Relaxed structures: WAlO4

Biaxial strain was applied to WAlO4 in the (001) plane. Positive strain is tensile. The atoms and the rest of the lattice relaxed, so that the only stress is the imposed one.

WAlO4 (C2/m), -2% biaxial strain in the (001) plane, relaxed in HSE06:
{"group": "C2/m", "cell": {"a": 8.914, "b": 5.593, "c": 4.641, "beta": 92.5}, "sites": [["Al", "4i", 0.2399, 0.5, 0.5105], ["O", "4i", 0.1022, 0.5, 0.8068], ["O", "4i", 0.1189, 0, 0.7863], ["O", "8j", 0.1468, 0.246, 0.3077], ["W", "4g", 0, 0.2287, 0]]}

WAlO4 (C2/m), -2% biaxial strain in the (001) plane, relaxed in PBEsol:
{"group": "C2/m", "cell": {"a": 8.937, "b": 5.604, "c": 4.655, "beta": 92.4}, "sites": [["Al", "4i", 0.2404, 0.5, 0.5104], ["O", "4i", 0.1034, 0.5, 0.807], ["O", "4i", 0.1198, 0, 0.7864], ["O", "8j", 0.1462, 0.2463, 0.3087], ["W", "4g", 0, 0.2295, 0]]}

WAlO4 (C2/m), -2% biaxial strain in the (001) plane, relaxed in r2SCAN:
{"group": "C2/m", "cell": {"a": 8.931, "b": 5.605, "c": 4.65, "beta": 92.46}, "sites": [["Al", "4i", 0.2402, 0.5, 0.5103], ["O", "4i", 0.1033, 0.5, 0.8065], ["O", "4i", 0.1199, 0, 0.7859], ["O", "8j", 0.1465, 0.2461, 0.3089], ["W", "4g", 0, 0.229, 0]]}

WAlO4 (C2/m), -1% biaxial strain in the (001) plane, relaxed in HSE06:
{"group": "C2/m", "cell": {"a": 9.005, "b": 5.65, "c": 4.597, "beta": 92.44}, "sites": [["Al", "4i", 0.2395, 0, 0.5109], ["O", "4i", 0.0994, 0, 0.8037], ["O", "4i", 0.1164, 0.5, 0.7822], ["O", "8j", 0.1487, 0.2541, 0.3044], ["W", "4g", 0, 0.2719, 0]]}

WAlO4 (C2/m), -1% biaxial strain in the (001) plane, relaxed in PBEsol:
{"group": "C2/m", "cell": {"a": 9.029, "b": 5.661, "c": 4.609, "beta": 92.32}, "sites": [["Al", "4i", 0.24, 0, 0.5108], ["O", "4i", 0.1002, 0, 0.8036], ["O", "4i", 0.117, 0.5, 0.7817], ["O", "8j", 0.1484, 0.2537, 0.305], ["W", "4g", 0, 0.2711, 0]]}

WAlO4 (C2/m), -1% biaxial strain in the (001) plane, relaxed in r2SCAN:
{"group": "C2/m", "cell": {"a": 9.022, "b": 5.663, "c": 4.605, "beta": 92.39}, "sites": [["Al", "4i", 0.2398, 0, 0.5106], ["O", "4i", 0.1003, 0, 0.8031], ["O", "4i", 0.1173, 0.5, 0.7814], ["O", "8j", 0.1486, 0.2539, 0.3053], ["W", "4g", 0, 0.2716, 0]]}

WAlO4 (C2/m), +1% biaxial strain in the (001) plane, relaxed in HSE06:
{"group": "C2/m", "cell": {"a": 9.187, "b": 5.764, "c": 4.509, "beta": 92.32}, "sites": [["Al", "4i", 0.2389, 0.5, 0.5115], ["O", "4i", 0.0949, 0.5, 0.7988], ["O", "4i", 0.1122, 0, 0.7755], ["O", "8j", 0.1515, 0.2459, 0.2989], ["W", "4g", 0, 0.2272, 0]]}

WAlO4 (C2/m), +1% biaxial strain in the (001) plane, relaxed in PBEsol:
{"group": "C2/m", "cell": {"a": 9.211, "b": 5.776, "c": 4.517, "beta": 92.19}, "sites": [["Al", "4i", 0.2393, 0.5, 0.5114], ["O", "4i", 0.0951, 0.5, 0.798], ["O", "4i", 0.1124, 0, 0.7741], ["O", "8j", 0.1517, 0.2463, 0.2988], ["W", "4g", 0, 0.2279, 0]]}

WAlO4 (C2/m), +1% biaxial strain in the (001) plane, relaxed in r2SCAN:
{"group": "C2/m", "cell": {"a": 9.204, "b": 5.777, "c": 4.515, "beta": 92.26}, "sites": [["Al", "4i", 0.2392, 0.5, 0.5111], ["O", "4i", 0.0955, 0.5, 0.7976], ["O", "4i", 0.1128, 0, 0.7739], ["O", "8j", 0.1518, 0.2462, 0.2991], ["W", "4g", 0, 0.2275, 0]]}

WAlO4 (C2/m), +2% biaxial strain in the (001) plane, relaxed in HSE06:
{"group": "C2/m", "cell": {"a": 9.278, "b": 5.821, "c": 4.467, "beta": 92.28}, "sites": [["Al", "4i", 0.2386, 0.5, 0.5118], ["O", "4i", 0.0933, 0.5, 0.7974], ["O", "4i", 0.1107, 0, 0.7734], ["O", "8j", 0.1522, 0.2459, 0.2973], ["W", "4g", 0, 0.2268, 0]]}

WAlO4 (C2/m), +2% biaxial strain in the (001) plane, relaxed in PBEsol:
{"group": "C2/m", "cell": {"a": 9.302, "b": 5.833, "c": 4.473, "beta": 92.13}, "sites": [["Al", "4i", 0.239, 0.5, 0.5116], ["O", "4i", 0.0933, 0.5, 0.7963], ["O", "4i", 0.1108, 0, 0.7716], ["O", "8j", 0.1526, 0.2463, 0.2969], ["W", "4g", 0, 0.2275, 0]]}

WAlO4 (C2/m), +2% biaxial strain in the (001) plane, relaxed in r2SCAN:
{"group": "C2/m", "cell": {"a": 9.295, "b": 5.834, "c": 4.473, "beta": 92.21}, "sites": [["Al", "4i", 0.2389, 0.5, 0.5114], ["O", "4i", 0.0938, 0.5, 0.7959], ["O", "4i", 0.1112, 0, 0.7716], ["O", "8j", 0.1526, 0.2462, 0.2973], ["W", "4g", 0, 0.2272, 0]]}

WAlO4 (C2/m), +2% biaxial strain in the (001) plane, other dimensions held, relaxed in HSE06:
{"group": "C2/m", "cell": {"a": 9.278, "b": 5.821, "c": 4.553, "beta": 92.42}, "sites": [["Al", "4i", 0.2387, 0, 0.5117], ["O", "4i", 0.0943, 0, 0.8009], ["O", "4i", 0.1116, 0.5, 0.7781], ["O", "8j", 0.1509, 0.2545, 0.2992], ["W", "4g", 0, 0.2731, 0]]}

WAlO4 (C2/m), +2% biaxial strain in the (001) plane, other dimensions held, relaxed in PBEsol:
{"group": "C2/m", "cell": {"a": 9.302, "b": 5.833, "c": 4.564, "beta": 92.3}, "sites": [["Al", "4i", 0.2392, 0, 0.5114], ["O", "4i", 0.0946, 0, 0.8003], ["O", "4i", 0.1119, 0.5, 0.7769], ["O", "8j", 0.151, 0.2541, 0.2993], ["W", "4g", 0, 0.2723, 0]]}

WAlO4 (C2/m), +2% biaxial strain in the (001) plane, other dimensions held, relaxed in r2SCAN:
{"group": "C2/m", "cell": {"a": 9.295, "b": 5.834, "c": 4.56, "beta": 92.36}, "sites": [["Al", "4i", 0.239, 0, 0.5112], ["O", "4i", 0.095, 0, 0.7996], ["O", "4i", 0.1122, 0.5, 0.7765], ["O", "8j", 0.1512, 0.2543, 0.2994], ["W", "4g", 0, 0.2727, 0]]}
